Tetragonal Mo2WGe2 from first principles

This crystal was derived from Ti2WGe2 (P4/mbm) by replacing Ti by Mo.

The DFT code relaxed the cell in r2SCAN, with the DFT code's soft PAW datasets, plane waves to 500 eV, Gaussian smearing of 0.1 eV. A copy was also relaxed with the hybrid HSEsol and PBEsol.

Computing times, on virtual CPUs of a shared Intel Xeon server
Method | k-points | One run
r2SCAN | 5×5×9 | 79 s on 1 CPU
PBEsol | 5×5×9 | 40 s on 1 CPU
r2SCAN+SOC | 5×5×9 | 1.8 min on 2 CPUs
HSEsol | 5×5×9 | 89 s on 6 CPUs
PBEsol+DMFT (w2dynamics) | 10×6×6 | not given
One run is the wall time to compute the 10-atom cell from scratch, at fixed geometry with those k-points, plus any analysis of its bands, orbitals and charges, which differs between methods. DMFT's k-points and times are for primitive cells, which can have fewer atoms, and one run covers its bands and all the iterations of its loop.

A machine-learned potential finds that this structure, once disturbed, distorts and gains at least 66 meV per atom. HSEsol tends to make a metal's bands too wide and its moments too large, so a GGA is often nearer to measurement. HSEsol is HSE06's screened hybrid on PBEsol in place of PBE. The density of states is a broadened average over interpolated bands, and can be 20% or more from the value at the Fermi level itself.

The crystal is tetragonal (P4/mbm). Its primitive cell in POSCAR format:
Mo2WGe2
1.0
6.8288 0 0
0 6.8288 0
0 0 3.2561
Mo Ge W
4 4 2
Direct
0.1558 0.6558 0
0.8442 0.3442 0
0.3442 0.1558 0
0.6558 0.8442 0
0.3586 0.8586 0.5
0.6414 0.1414 0.5
0.1414 0.3586 0.5
0.8586 0.6414 0.5
0 0 0.5
0.5 0.5 0.5

Property | Method and value
Formation energy (eV/atom) | r2SCAN gives 0.201, PBEsol gives 0.107
Volume per atom (Å³) | r2SCAN gives 15.18, HSEsol gives 14.71, PBEsol gives 14.98
Bulk modulus (GPa) | r2SCAN gives 228, PBEsol gives 232
Density of states at E_F (states/eV per atom) | r2SCAN gives 0.72, HSEsol gives 0.51, PBEsol gives 0.77
Shear modulus (GPa) | r2SCAN gives 70, PBEsol gives 80
Debye temperature from elasticity (K) | r2SCAN gives 336, PBEsol gives 358

It has no band gap in r2SCAN, and the states at the Fermi level are mainly Mo d and W d. It has none in HSEsol either. Dynamical mean-field theory (PBEsol+DMFT in w2dynamics; U = 3.2 eV and J = 0.53 eV on Mo d) describes the paramagnet at 600 K. Such results depend on U and J. The paramagnet is a Fermi liquid. It has a mass enhancement of 1.1 and no large unscreened d moment.

At 0 K, PBEsol finds it unstable, with imaginary vibration at the zone centre (down to 86i cm⁻¹). In r2SCAN it is unstable against its elements.